Relaxed structures: Si7Ge3Sn4

In Si7Ge3Sn4 at 1.5 GPa, every Si atom was replaced by Zr or Pb. Each began in the structure of Si7Ge3Sn4, and the atoms and the lattice relaxed at 1.5 GPa within its symmetry.

Si7Ge3Sn4 (R3m), at 1.5 GPa, relaxed in LDA (CP2K):
{"group": "R3m", "cell": {"a": 4.003, "c": 69.452}, "sites": [["Ge", "3a", 0, 0, 0.043], ["Ge", "3a", 0, 0, 0.2081], ["Ge", "3a", 0, 0, 0.4971], ["Si", "3a", 0, 0, 0.077], ["Si", "3a", 0, 0, 0.174], ["Si", "3a", 0, 0, 0.326], ["Si", "3a", 0, 0, 0.463], ["Si", "3a", 0, 0, 0.7533], ["Si", "3a", 0, 0, 0.7868], ["Si", "3a", 0, 0, 0.8852], ["Sn", "3a", 0, 0, 0.3624], ["Sn", "3a", 0, 0, 0.6067], ["Sn", "3a", 0, 0, 0.646], ["Sn", "3a", 0, 0, 0.9216]]}

Pb7Ge3Sn4 (R3m), at 1.5 GPa, relaxed in r2SCAN (our DFT code):
{"group": "R3m", "cell": {"a": 4.569, "c": 79.961}, "sites": [["Ge", "3a", 0, 0, 0.0339], ["Ge", "3a", 0, 0, 0.2142], ["Ge", "3a", 0, 0, 0.5028], ["Pb", "3a", 0, 0, 0.0679], ["Pb", "3a", 0, 0, 0.18], ["Pb", "3a", 0, 0, 0.3215], ["Pb", "3a", 0, 0, 0.469], ["Pb", "3a", 0, 0, 0.75], ["Pb", "3a", 0, 0, 0.7867], ["Pb", "3a", 0, 0, 0.8912], ["Sn", "3a", 0, 0, 0.3577], ["Sn", "3a", 0, 0, 0.6062], ["Sn", "3a", 0, 0, 0.6414], ["Sn", "3a", 0, 0, 0.9276]]}

Pb7Ge3Sn4 (R3m), at 1.5 GPa, relaxed in PBEsol (our DFT code):
{"group": "R3m", "cell": {"a": 4.541, "c": 79.794}, "sites": [["Ge", "3a", 0, 0, 0.4971], ["Ge", "3a", 0, 0, 0.7858], ["Ge", "3a", 0, 0, 0.9662], ["Pb", "3a", 0, 0, 0.1088], ["Pb", "3a", 0, 0, 0.2133], ["Pb", "3a", 0, 0, 0.2499], ["Pb", "3a", 0, 0, 0.5309], ["Pb", "3a", 0, 0, 0.6784], ["Pb", "3a", 0, 0, 0.8199], ["Pb", "3a", 0, 0, 0.9322], ["Sn", "3a", 0, 0, 0.0726], ["Sn", "3a", 0, 0, 0.3587], ["Sn", "3a", 0, 0, 0.3938], ["Sn", "3a", 0, 0, 0.6423]]}

Pb7Ge3Sn4 (R3m), at 1.5 GPa, relaxed in LDA (CP2K):
{"group": "R3m", "cell": {"a": 4.45, "c": 77.18}, "sites": [["Ge", "3a", 0, 0, 0.4978], ["Ge", "3a", 0, 0, 0.7862], ["Ge", "3a", 0, 0, 0.9654], ["Pb", "3a", 0, 0, 0.109], ["Pb", "3a", 0, 0, 0.2134], ["Pb", "3a", 0, 0, 0.2499], ["Pb", "3a", 0, 0, 0.532], ["Pb", "3a", 0, 0, 0.6783], ["Pb", "3a", 0, 0, 0.8205], ["Pb", "3a", 0, 0, 0.9311], ["Sn", "3a", 0, 0, 0.0726], ["Sn", "3a", 0, 0, 0.3581], ["Sn", "3a", 0, 0, 0.3937], ["Sn", "3a", 0, 0, 0.6419]]}
